Computed properties of MnNi2Sb (P4/mmm)

MnNi2Sb was modelled from MnNi2As (P4/mmm) by replacing As by Sb.

How was it computed?
r2SCAN: meta-GGA DFT (VASP), gave the structure
PBEsol: plane-wave DFT (VASP), relaxed for itself
PET-OMat-S: machine-learned potential, relaxed for itself
SOGGA11: plane-wave DFT (VASP), at the r2SCAN geometry

Computing times, on virtual CPUs of a shared Intel Xeon server
Method | k-points | One run
r2SCAN (VASP) | 11×11×6 | not given
PBEsol (VASP) | 11×11×6 | not given
SOGGA11 (VASP) | 11×11×6 | not given
PET-OMat-S | n/a | under 1 s on 1 CPU
PBEsol+DMFT (w2dynamics) | 16×16×16 | 14 min on 8 CPUs
One run is the wall time to compute the 8-atom cell from scratch, at fixed geometry with those k-points, plus any analysis of its bands, orbitals and charges, which differs between methods. DMFT's k-points and times are for primitive cells, which can have fewer atoms, and one run covers its bands and all the iterations of its loop.

r2SCAN tends to overstate a metal's moments. The formation energy's elemental references include antiferromagnetic fcc Mn. SOGGA11 is a GGA of the Minnesota family, which keeps the gradient expansion to second order and was otherwise fitted to molecules. The density of states is a broadened average over interpolated bands, and can be 20% or more from the value at the Fermi level itself. Bulk MnNi2Sb was computed with one antiparallel order, which can lower its symmetry. At its relaxed geometry under PBEsol, the parallel order ends about 125 meV per magnetic atom higher, and no other order was tried. That test may not hold for r2SCAN, which finds much larger moments.

Where are the atoms?
Tetragonal, P4/mmm (No. 123), with a = 3.910 Å, c = 3.602 Å
Mn 1a (0, 0, 0)
Ni 2e (0, 1/2, 1/2)
Sb 1c (1/2, 1/2, 0)

What does the calculation predict?
Method | Formation energy (eV/atom) | Volume per atom (Å³) | Bulk modulus (GPa) | Density of states within 0.4 eV of E_F (states/eV per atom)
r2SCAN | −0.174 | 13.77 | n/a | 0.66
PBEsol | −0.128 | 13.11 | n/a | 0.68
PET-OMat-S | −0.096 | 13.64 | 89 | n/a
SOGGA11 | n/a | n/a | n/a | 0.81

It has no band gap in r2SCAN, and the states at the Fermi level are mainly Ni d. Dynamical mean-field theory (PBEsol+DMFT in w2dynamics; U = 6 eV and J = 0.76 eV on Mn d; U = 8.5 eV and J = 0.93 eV on Ni d; a static U of 2 eV on Sb p) describes the paramagnet at 600 K. Such results depend on U and J, and some true Mott insulators stay metals. The paramagnet is a bad metal, in which d electrons of Mn scatter too strongly to form quasiparticles, so it has no mass enhancement. It has unscreened d moments of up to 3.4 μB.

What has been measured?
A sample of this composition has been made, with a cell that fits Fm-3m (quoted by Schreiner, 1982).

What is known of its stability?
At 0 K, PET-OMat-S finds no imaginary vibration in a supercell of 32 atoms.